Orthorhombic NdMnGa4 from first principles

The starting structure is that of TbNiAl4 (Cmcm), with Tb replaced by Nd, Ni replaced by Mn, and Al replaced by Ga.

Method
VASP relaxed the atoms and the lattice in PBE, with PBE PAW potentials (Mn_pv, Ga_d, Nd_3), a 520 eV cutoff, Gaussian smearing of 0.1 eV and 6×4×2 k-points along the computed cell's own vectors. The spins are collinear and spin–orbit coupling is left out, so no moment has an orbital part. An atom's moment is the part within a sphere round it, so the atoms' moments needn't add up to the cell's. In a test, such moments on V to Ni lay typically 0.2 to 0.4 μB from measured ordered moments. In a test, a search of spin orders like the one below ended with antiparallel spins for three in four known antiferromagnets, and with parallel ones for seven in eight ferromagnets.

Computing times, on virtual CPUs of a shared Intel Xeon server
Method | k-points | Work | Runs | Total CPU time
PBE (VASP) | 6×4×2 | 1 cell of 24 atoms, relaxed | 7 | 10 h
A total includes any relaxation, mostly from another method's geometry, and further runs for band edges, spin states, other properties or references, whose cells and meshes can differ.

The 4f electrons of Nd are frozen in the core, as in Nd³⁺, so no computed moment includes theirs. By Hund's rules the free ion has 3.27 μB, from spin and orbit together, and a crystal's field can lower that. The PBE formation energy is against the pure elements, each relaxed by the same method, and has no fitted corrections. In a test on known compounds, such values lay typically 0.05 eV per atom from measured enthalpies, and over 0.18 in one case of ten. It doesn't show whether the crystal is stable against other compounds.

Structure
The crystal is orthorhombic (Cmcm). Its 24-atom cell in JSON:
{"lattice_angstrom": [[4.2523, 0.0, 0.0], [0.0, 0.0, 6.4857], [0.0, -16.357, 0.0]], "species": ["Mn", "Mn", "Mn", "Mn", "Ga", "Ga", "Ga", "Ga", "Ga", "Ga", "Ga", "Ga", "Ga", "Ga", "Ga", "Ga", "Ga", "Ga", "Ga", "Ga", "Nd", "Nd", "Nd", "Nd"], "fractional": [[0.0, 0.25, 0.2262], [0.5, 0.75, 0.2738], [0.5, 0.25, 0.7262], [0.0, 0.75, 0.7738], [0.0, 0.5506, 0.3201], [0.5, 0.4494, 0.1799], [0.5, 0.0506, 0.1799], [0.0, 0.9494, 0.3201], [0.5, 0.0, 0.0], [0.5, 0.5, 0.0], [0.5, 0.75, 0.4242], [0.0, 0.25, 0.0758], [0.5, 0.5506, 0.8201], [0.0, 0.4494, 0.6799], [0.0, 0.0506, 0.6799], [0.5, 0.9494, 0.8201], [0.0, 0.0, 0.5], [0.0, 0.5, 0.5], [0.0, 0.75, 0.9242], [0.5, 0.25, 0.5758], [0.5, 0.25, 0.3888], [0.0, 0.75, 0.1112], [0.0, 0.25, 0.8888], [0.5, 0.75, 0.6112]]}

Spin moments in μB, without the 4f electrons of Nd, in the same order of atoms:
PBE: 2.76 2.76 −2.76 −2.76 −0.06 −0.06 −0.06 −0.06 0.00 0.00 −0.03 −0.03 0.06 0.06 0.06 0.06 0.00 0.00 0.03 0.03 −0.02 −0.02 0.02 0.02

Results
Property | Method and value
Net spin moment of the 24-atom cell, without the 4f electrons of Nd | PBE gives 0.00 μB
Formation energy | PBE gives −0.369 eV/atom
Volume | PBE gives 18.80 Å³ per atom

In PBE the state given has antiparallel spins that cancel, and no gap or one of under 0.1 eV. Its spins started with sizes of 4 μB on Mn. The cell was doubled to hold this order. The crystal was first relaxed from a start with parallel spins, and two other patterns of signs were then tried at that geometry. The lower lay 15 meV per atom of Mn below the first state, so it was relaxed in its turn and is the one given. The first had parallel spins, with a net moment of 10.18 μB for this cell. An order that wasn't tried may lie lower. The relaxation kept the symmetry of the atoms and their starting spins. Any distortions of under 0.02 Å were then averaged out.